Relaxed structures from a DFT study of interstitial Si in MgF2 (P42/mnm)

They can include metastable forms and reference structures, such as a clean host or a free molecule. Learned potentials proposed many of the starting structures, and made any amorphous part.

A periodic cell (F52Mg26Si, charge -1, atomic moments summing to 0.4 μB), relaxed in r2SCAN:
79
Lattice="9.2388 0 -3.0447 0 4.6194 -9.1341 4.6194 9.2388 0" pbc="T T T"
Mg 9.222 4.75 -12.125
F 9.22 6.627 -11.056
Mg 7.057 6.948 -10.7
Si 10.376 7.885 -10.728
F 8.241 10.354 -10.687
Mg 11.58 11.592 -10.699
F 10.146 12.929 -10.715
F 7.815 5.053 -10.494
F 3.63 7.844 -9.497
Mg 4.748 9.391 -9.268
Mg 4.673 4.624 -9.229
F 7.852 12.541 -9.168
Mg 9.168 4.575 -9.124
F 5.938 6.139 -9.127
F 7.722 7.945 -9.073
Mg 9.125 9.4 -9.146
F 6.069 10.749 -9.112
F 10.613 10.72 -9.15
F 12.564 12.262 -9.101
F 10.551 5.857 -8.863
F 5.585 3.735 -7.654
Mg 11.506 6.969 -7.663
Mg 3.477 7.262 -7.673
F 3.712 10.106 -7.665
F 0.883 3.771 -7.614
F 3.844 5.445 -7.638
F 8.228 5.499 -7.614
Mg 6.925 6.94 -7.623
F 5.362 8.274 -7.61
F 10.124 8.421 -7.575
F 12.948 10.197 -7.553
F 8.311 10.275 -7.593
Mg 11.543 11.553 -7.612
Mg 6.954 11.708 -7.631
F 7.785 7.94 -6.153
F 3.234 3.277 -6.09
F 7.817 3.274 -6.116
Mg 4.657 4.615 -6.09
Mg 9.254 4.657 -6.139
F 5.98 6.098 -6.101
F 10.637 6.07 -6.095
Mg 9.226 9.303 -6.11
F 6.058 10.729 -6.146
F 10.623 10.694 -6.095
Mg 4.673 9.419 -6.015
F 3.552 7.851 -5.833
F 10.138 3.768 -4.66
F 8.314 5.677 -4.699
F 8.304 0.974 -4.556
Mg 2.329 2.367 -4.571
Mg 6.932 2.376 -4.604
F 0.853 3.647 -4.554
F 5.512 3.725 -4.615
F 3.733 5.55 -4.584
Mg 6.915 7.044 -4.606
Mg 11.581 6.996 -4.627
F 10.163 8.394 -4.614
F 8.348 10.211 -4.599
F 5.641 8.51 -4.541
F 7.695 3.453 -3.193
F 1.42 1.443 -3.094
F 6.062 1.465 -3.087
F 3.252 3.274 -3.09
Mg 4.665 4.662 -3.091
Mg 9.115 4.848 -3.128
F 6.029 6.11 -3.121
F 10.625 6.145 -3.123
F 12.516 7.822 -3.102
F 3.201 7.911 -3.094
F 7.851 7.93 -3.095
Mg 9.295 9.292 -3.095
Mg 4.624 9.296 -3.01
F 3.828 0.955 -1.624
Mg 2.327 2.347 -1.552
F 5.709 3.865 -1.61
F 3.768 5.618 -1.598
Mg 6.888 7.082 -1.568
F 5.385 8.255 -1.569
F 1.607 1.056 -0.394

A periodic cell (F52Mg26Si, charge -1, atomic moments summing to 0.4 μB), relaxed in r2SCAN:
79
Lattice="9.2388 0 -3.0447 0 4.6194 -9.1341 4.6194 9.2388 0" pbc="T T T"
F 8.253 10.123 -10.742
F 10.132 13.011 -10.687
Mg 6.791 7.045 -10.588
F 10.126 8.429 -10.647
Mg 11.468 11.518 -10.645
F 7.976 5.526 -10.421
F 6.991 13.608 -9.598
Mg 4.504 4.644 -9.153
Mg 9.26 4.655 -9.198
Si 1.184 5.601 -9.249
F 12.428 12.472 -9.175
F 10.616 6.114 -9.118
F 5.874 6.155 -9.08
F 7.78 7.91 -9.145
F 3.296 8.07 -9.138
Mg 9.154 9.337 -9.149
Mg 4.668 9.4 -9.136
F 10.633 10.632 -9.13
F 6.065 10.722 -9.14
F 8.346 11.98 -9.003
F 8.301 5.579 -7.656
Mg 11.513 7.007 -7.662
F 10.116 8.392 -7.651
Mg 11.529 11.618 -7.665
F 5.606 3.865 -7.627
F 3.745 5.616 -7.574
Mg 6.908 6.979 -7.603
Mg 2.383 7.102 -7.621
F 5.553 8.43 -7.616
F 3.718 10.232 -7.609
F 12.947 10.226 -7.647
Mg 7.006 11.549 -7.596
F 8.205 10.002 -7.547
F 0.99 3.579 -7.378
Mg 9.206 4.685 -6.152
F 10.589 6.064 -6.159
F 12.338 7.885 -6.16
F 10.465 10.808 -6.202
F 3.316 3.239 -6.092
F 7.804 3.31 -6.143
Mg 4.631 4.699 -6.117
F 6.026 6.084 -6.075
F 7.869 7.834 -6.061
F 3.23 7.952 -6.088
Mg 4.641 9.327 -6.096
Mg 9.237 9.257 -6.104
F 6.091 10.623 -6.061
F 12.54 10.139 -4.946
Mg 6.823 2.456 -4.702
Mg 2.318 2.383 -4.615
F 0.896 3.763 -4.581
F 5.496 3.802 -4.568
F 10.17 3.842 -4.648
F 3.718 5.644 -4.614
F 8.311 5.553 -4.601
Mg 11.485 6.902 -4.644
Mg 6.926 6.981 -4.551
F 5.526 8.366 -4.622
F 10.145 8.365 -4.584
F 8.386 10.224 -4.573
F 3.237 3.392 -3.164
Mg 8.099 0.31 -3.119
F 6.207 1.305 -3.114
F 1.454 1.457 -3.14
F 7.82 3.161 -3.087
Mg 9.2 4.614 -3.083
Mg 4.618 4.789 -3.086
F 6.136 5.964 -3.099
F 10.566 6.022 -3.072
F 12.277 7.753 -3.068
Mg 4.623 9.281 -3.081
Mg 9.229 9.282 -3.078
F 7.859 7.906 -3.043
F 5.318 7.995 -1.899
F 3.964 1.207 -1.678
Mg 2.462 2.561 -1.597
F 5.484 3.816 -1.576
F 3.69 5.597 -1.557
Mg 6.945 7.061 -1.484

A periodic cell (F52Mg26Si, charge -3, atomic moments summing to 0.4 μB), relaxed in r2SCAN:
79
Lattice="9.2388 0 -3.0447 0 4.6194 -9.1341 4.6194 9.2388 0" pbc="T T T"
Si 9.281 7.035 -11.552
F 8.336 10.27 -10.674
Mg 6.924 6.806 -10.562
Mg 11.381 11.28 -10.559
F 10.065 12.886 -10.642
F 7.808 5.019 -10.33
F 10.973 9.217 -10.293
F 2.428 5.465 -9.259
Mg 9.287 9.147 -9.277
Mg 4.376 4.763 -9.167
F 6.052 10.616 -9.173
Mg 9.214 4.507 -9.147
F 3.321 7.867 -9.147
Mg 4.674 9.233 -9.141
F 12.514 12.186 -9.054
F 7.874 12.373 -9.074
F 5.847 6.097 -9.043
F 7.74 7.861 -8.958
F 10.306 10.894 -8.874
F 3.905 10.264 -7.661
F 5.551 3.842 -7.588
F 8.29 5.489 -7.633
Mg 2.38 6.93 -7.62
F 10.18 8.302 -7.643
F 8.247 10.082 -7.601
F 12.877 10.089 -7.59
Mg 6.893 11.502 -7.609
F 5.449 12.858 -7.643
Mg 6.86 6.884 -7.55
F 5.511 8.332 -7.548
Mg 11.475 11.587 -7.54
F 3.861 5.66 -7.398
Mg 9.258 4.656 -6.156
F 10.682 6.016 -6.158
Mg 9.246 9.243 -6.157
F 3.134 3.237 -6.132
F 7.855 3.24 -6.091
Mg 4.615 4.578 -6.055
F 7.797 7.885 -6.104
Mg 4.575 9.282 -6.087
F 10.605 10.654 -6.078
F 1.49 5.839 -5.953
F 6.066 5.975 -5.974
F 3.345 7.754 -6.007
F 6.023 10.628 -6.03
F 8.491 5.816 -4.758
F 12.719 9.944 -4.767
F 5.241 3.426 -4.671
F 10.234 3.836 -4.739
F 10.171 8.302 -4.662
F 0.89 3.64 -4.566
Mg 2.367 6.881 -4.584
Mg 11.572 6.867 -4.603
Mg 6.943 6.988 -4.55
F 5.561 8.384 -4.578
F 8.34 10.114 -4.604
Mg 2.364 2.308 -4.529
Mg 7.033 2.377 -4.474
F 3.797 5.495 -4.506
F 7.175 4.141 -3.604
Mg 9.037 4.756 -3.171
F 10.526 6.079 -3.16
F 6.086 1.387 -3.085
Mg 4.792 4.539 -3.069
F 3.278 7.743 -3.076
Mg 4.616 9.204 -3.055
Mg 9.363 9.203 -3.107
F 1.403 1.379 -3.026
F 3.207 3.259 -3.029
F 5.946 6.206 -3.013
F 12.372 7.733 -3.049
F 7.836 7.905 -3.035
Mg 13.636 9.227 -3.015
F 3.957 1.095 -1.808
F 5.579 3.677 -1.492
F 3.765 5.492 -1.546
Mg 6.926 7.009 -1.49
F 5.468 8.334 -1.481
Mg 2.308 2.291 -1.45
